Relaxed structures: Ga4C

Hydrostatic pressure was applied to Ga4C. The atoms and the lattice relaxed at each pressure.

Ga4C (P-43m), at 2 GPa, relaxed in r2SCAN (VASP):
{"group": "P-43m", "cell": {"a": 4.258}, "sites": [["C", "1a", 0, 0, 0], ["Ga", "4e", 0.2756, 0.2756, 0.2756]]}

Ga4C (P-43m), at 2 GPa, relaxed in LDA (Quantum ESPRESSO):
{"group": "P-43m", "cell": {"a": 4.193}, "sites": [["C", "1a", 0, 0, 0], ["Ga", "4e", 0.2758, 0.2758, 0.2758]]}

Ga4C (P-43m), at 4 GPa, relaxed in r2SCAN (VASP):
{"group": "P-43m", "cell": {"a": 4.226}, "sites": [["C", "1a", 0, 0, 0], ["Ga", "4e", 0.2762, 0.2762, 0.2762]]}

Ga4C (P-43m), at 4 GPa, relaxed in LDA (Quantum ESPRESSO):
{"group": "P-43m", "cell": {"a": 4.164}, "sites": [["C", "1a", 0, 0, 0], ["Ga", "4e", 0.2763, 0.2763, 0.2763]]}

Ga4C (P-43m), at 6 GPa, relaxed in r2SCAN (VASP):
{"group": "P-43m", "cell": {"a": 4.197}, "sites": [["C", "1a", 0, 0, 0], ["Ga", "4e", 0.2767, 0.2767, 0.2767]]}

Ga4C (P-43m), at 6 GPa, relaxed in LDA (Quantum ESPRESSO):
{"group": "P-43m", "cell": {"a": 4.138}, "sites": [["C", "1a", 0, 0, 0], ["Ga", "4e", 0.2767, 0.2767, 0.2767]]}

Ga4C (P-43m), at 8 GPa, relaxed in r2SCAN (VASP):
{"group": "P-43m", "cell": {"a": 4.172}, "sites": [["C", "1a", 0, 0, 0], ["Ga", "4e", 0.277, 0.277, 0.277]]}

Ga4C (P-43m), at 8 GPa, relaxed in LDA (Quantum ESPRESSO):
{"group": "P-43m", "cell": {"a": 4.114}, "sites": [["C", "1a", 0, 0, 0], ["Ga", "4e", 0.277, 0.277, 0.277]]}
